Computed properties of NaNdZr2O6 (Fm-3m)

NaNdZr2O6 was built from NaLaHf2O6 (Fm-3m) by replacing Hf by Zr, then replacing La by Nd.

We optimised the atoms and lattice with plane-wave PBE in VASP, keeping the symmetry. For comparison we relaxed it with the machine-learned potential MACE-MPA-0.

Computing times, on virtual CPUs of a shared server
Method | k-points | Work | Runs | Total CPU time
PBE (VASP) | 7×7×7 | 6 cells of 10 atoms, relaxed | 33 | 3.9 h
MACE-MPA-0 | n/a | 6 cells of 10 atoms, relaxed, some with phonons and elastic constants | 57 | 0.4 min
This crystal was computed as one of a series. A total includes any relaxation, mostly from another method's geometry, and further runs for band edges, spin states, other properties or references, whose cells and meshes can differ.

A machine-learned potential finds that this structure, once disturbed, distorts and gains at least 168 meV per atom. PBE often misses the gap of magnetic compounds like this one. PBE: Without U the 4f levels lie too near the Fermi level. The density of states is a broadened average over interpolated bands, and can be 20% or more from the value at the Fermi level itself. The spins were started parallel, and another order may lie lower.

Property | PBE | MACE-MPA-0
Formation energy (eV/atom) | −2.984 | −3.082
Spin moment per atom (μB) | 0.30 | n/a
Volume per atom (Å³) | 14.17 | 14.30
Bulk modulus (GPa) | n/a | 168
Density of states at E_F (states/eV per atom) | 0.85 | n/a

It has no band gap in PBE, and the states at the Fermi level are mainly Nd f and O p.

At 0 K, MACE-MPA-0 finds it unstable, with imaginary vibration at the zone centre (down to 276i cm⁻¹).

The crystal is cubic (Fm-3m). Its primitive cell in fractional coordinates:
a, b, c = 5.852, 5.852, 5.852 Å; α, β, γ = 60°, 60°, 60°
O 0.5 0.5 0
O 0 0 0.5
O 0 0.5 0.5
O 0.5 0 0
O 0.5 0 0.5
O 0 0.5 0
Na 0.5 0.5 0.5
Nd 0 0 0
Zr 0.25 0.25 0.25
Zr 0.75 0.75 0.75